Relaxed structures: Ba5Bi2O2

Films of Ba5Bi2O2 were cut with (001) or (110) faces. Each has the bulk's composition, and bare surfaces. Indices refer to the conventional cell of the ordered crystal (C2/m). The in-plane lattice was held at the bulk's, and all atoms relaxed.

Ba5Bi2O2 (C2/m), relaxed in LDA (SIESTA):
{"group": "C2/m", "cell": {"a": 13.848, "b": 5.484, "c": 7.932, "beta": 104.37}, "sites": [["Ba", "2a", 0, 0, 0], ["Ba", "4i", 0.1424, 0, 0.5724], ["Ba", "4i", 0.1765, 0.5, 0.8882], ["Bi", "4i", 0.099, 0.5, 0.2955], ["O", "4i", 0.161, 0, 0.8902]]}

The (001) surface of Ba5Bi2O2 (C2/m), 15.5 Å film, relaxed in HSE06 (our DFT code):
18
Lattice="5.6275 0 0 -2.8137 7.1453 0 0 0 27.3549" pbc="T T F"
Ba 0 0.51 6.428
Bi 2.814 2.492 7.221
O 2.814 6.726 8.675
Ba 0 6.494 8.924
Ba 0 1.944 9.951
Ba 2.814 4.525 10.051
O 0 4.504 10.47
Bi 2.814 1.303 12.14
Ba 0 4.998 12.929
Ba 0 1.12 14.426
Bi 2.814 4.816 15.215
O 0 1.614 16.885
Ba 2.814 1.594 17.303
Ba 0 4.175 17.404
Ba 2.814 6.77 18.431
O 0 6.538 18.68
Bi 2.814 3.626 20.134
Ba 0 5.609 20.927

The (001) surface of Ba5Bi2O2 (C2/m), 15.5 Å film, relaxed in PBEsol (our DFT code):
18
Lattice="5.5452 0 0 -2.7726 6.9917 0 0 0 27.3549" pbc="T T F"
Ba 0 0.719 6.505
Bi 2.773 2.605 7.421
Ba 0 6.181 8.737
O 2.773 6.646 8.668
Ba 0 1.911 10.01
Ba 2.773 4.578 10.29
O 0 4.453 10.512
Bi 2.773 1.281 12.159
Ba 0 4.893 12.966
Ba 0 1.094 14.388
Bi 2.773 4.706 15.196
O 0 1.534 16.843
Ba 2.773 1.409 17.065
Ba 0 4.076 17.345
Ba 2.773 6.798 18.618
O 0 6.333 18.686
Bi 2.773 3.382 19.934
Ba 0 5.268 20.85

The (001) surface of Ba5Bi2O2 (C2/m), 15.5 Å film, relaxed in r2SCAN (our DFT code):
18
Lattice="5.6173 0 0 -2.8086 7.1379 0 0 0 27.3549" pbc="T T F"
Ba 0 0.579 6.402
Bi 2.809 2.549 7.242
O 2.809 6.741 8.646
Ba 0 6.428 8.834
Ba 0 1.938 9.942
Ba 2.809 4.559 10.107
O 0 4.506 10.469
Bi 2.809 1.277 12.12
Ba 0 4.987 12.942
Ba 0 1.125 14.413
Bi 2.809 4.835 15.234
O 0 1.606 16.886
Ba 2.809 1.554 17.248
Ba 0 4.174 17.413
Ba 2.809 6.822 18.521
O 0 6.509 18.709
Bi 2.809 3.564 20.112
Ba 0 5.533 20.953

The (001) surface of Ba5Bi2O2 (C2/m), 15.5 Å film, relaxed in r2SCAN+D3(BJ)-ATM (our DFT code):
18
Lattice="5.5897 0 0 -2.7949 7.0865 0 0 0 27.3549" pbc="T T F"
Ba 0 0.643 6.424
Bi 2.795 2.59 7.304
O 2.795 6.705 8.646
Ba 0 6.309 8.767
Ba 0 1.919 9.963
Ba 2.795 4.571 10.201
O 0 4.483 10.489
Bi 2.795 1.264 12.13
Ba 0 4.949 12.961
Ba 0 1.119 14.394
Bi 2.795 4.804 15.224
O 0 1.585 16.866
Ba 2.795 1.497 17.154
Ba 0 4.149 17.392
Ba 2.795 6.846 18.588
O 0 6.45 18.709
Bi 2.795 3.478 20.051
Ba 0 5.425 20.931

The (001) surface of Ba5Bi2O2 (C2/m), 15.5 Å film, relaxed in LDA (SIESTA):
18
Lattice="5.484 0 0 -2.742 6.9237 0 0 0 27.3549" pbc="T T F"
Ba 0 0.832 6.601
Bi 2.742 2.676 7.522
Ba 0 5.984 8.646
O 2.742 6.58 8.702
Ba 0 1.892 10.057
O 0 4.417 10.541
Ba 2.742 4.641 10.457
Bi 2.742 1.25 12.193
Ba 0 4.83 13.005
Ba 0 1.098 14.35
Bi 2.742 4.679 15.162
O 0 1.512 16.814
Ba 2.742 1.288 16.898
Ba 0 4.037 17.298
O 0 6.273 18.653
Ba 2.742 6.869 18.709
Bi 2.742 3.252 19.833
Ba 0 5.097 20.754

The (110) surface of Ba5Bi2O2 (C2/m), 10.3 Å film, relaxed in HSE06 (our DFT code):
18
Lattice="8.1294 -0.0656 0 -1.8215 7.4603 0 0 0 22.2622" pbc="T T F"
Bi 0.542 7.362 6.53
Ba 6.984 0.984 6.661
Ba 2.075 3.389 7.205
O -0.197 2.995 7.858
Ba 6.616 5.234 8.66
O 4.981 7.339 8.86
Ba 2.475 7.133 9.34
Ba -0.214 1.931 10.049
Bi 4.209 3.061 10.375
Bi 0.329 5.38 11.888
Ba 4.752 6.51 12.213
Ba 2.063 1.307 12.922
O 7.686 1.036 13.402
Ba 6.051 3.141 13.602
O 4.735 5.446 14.404
Ba 2.463 5.052 15.058
Ba 5.683 7.391 15.602
Bi 3.996 1.079 15.732

The (110) surface of Ba5Bi2O2 (C2/m), 10.3 Å film, relaxed in PBEsol (our DFT code):
18
Lattice="8.0227 -0.0013 0 -1.74 7.3174 0 0 0 22.2622" pbc="T T F"
Bi 0.533 7.228 6.63
Ba 6.867 1.023 6.717
Ba 2.075 3.366 7.231
O -0.172 2.929 7.908
Ba 6.561 5.134 8.743
O 4.979 7.23 8.9
Ba 2.5 6.978 9.356
Ba -0.063 1.788 10.058
Bi 4.149 3.027 10.375
Bi 0.394 5.303 11.887
Ba 4.607 6.542 12.204
Ba 2.044 1.352 12.907
O 7.587 1.099 13.362
Ba 6.005 3.195 13.519
O 4.715 5.401 14.354
Ba 2.469 4.964 15.032
Ba 5.699 7.306 15.545
Bi 4.01 1.102 15.632

The (110) surface of Ba5Bi2O2 (C2/m), 10.3 Å film, relaxed in r2SCAN (our DFT code):
18
Lattice="8.1577 -0.0566 0 -1.8197 7.4518 0 0 0 22.2622" pbc="T T F"
Bi 0.53 7.329 6.556
Ba 6.992 0.977 6.715
Ba 2.087 3.374 7.197
O -0.186 2.979 7.897
Ba 6.654 5.199 8.688
O 5.015 7.312 8.936
Ba 2.481 7.083 9.35
Ba -0.168 1.898 10.104
Bi 4.226 3.037 10.345
Bi 0.336 5.401 11.917
Ba 4.731 6.54 12.158
Ba 2.081 1.355 12.912
O 7.705 1.069 13.326
Ba 6.067 3.183 13.574
O 4.749 5.459 14.365
Ba 2.476 5.064 15.065
Ba 7.548 -0.047 15.548
Bi 4.033 1.109 15.706

The (110) surface of Ba5Bi2O2 (C2/m), 10.3 Å film, relaxed in r2SCAN+D3(BJ)-ATM (our DFT code):
18
Lattice="8.1094 -0.0429 0 -1.7967 7.4028 0 0 0 22.2622" pbc="T T F"
Bi 0.551 7.261 6.559
Ba 6.933 0.974 6.721
Ba 2.085 3.359 7.173
O -0.176 2.951 7.897
Ba 6.626 5.162 8.708
O 5.003 7.265 8.945
Ba 2.478 7.016 9.356
Ba -0.125 1.864 10.098
Bi 4.193 3.021 10.333
Bi 0.357 5.372 11.929
Ba 4.674 6.53 12.164
Ba 2.072 1.377 12.907
O 7.656 1.086 13.317
Ba 6.033 3.189 13.554
O 4.726 5.442 14.365
Ba 2.464 5.035 15.089
Ba 7.523 -0.026 15.541
Bi 3.999 1.133 15.703

The (110) surface of Ba5Bi2O2 (C2/m), 10.3 Å film, relaxed in LDA (SIESTA):
18
Lattice="7.9308 0.0001 0 -1.7185 7.2456 0 0 0 22.2622" pbc="T T F"
Bi 0.418 7.134 6.706
Ba 6.661 1.004 6.95
Ba 2.045 3.271 7.254
O -0.184 2.886 8.029
Ba 6.496 5.023 8.864
O 4.905 7.091 9.13
Ba 2.393 6.78 9.369
Ba 0.079 1.694 10.179
Bi 4.051 2.931 10.285
Bi 0.443 5.319 11.977
Ba 4.414 6.555 12.083
Ba 2.101 1.47 12.893
O 7.519 1.159 13.133
Ba 5.928 3.227 13.398
O 4.677 5.363 14.233
Ba 2.449 4.979 15.008
Ba 7.482 0.001 15.312
Bi 4.076 1.115 15.557
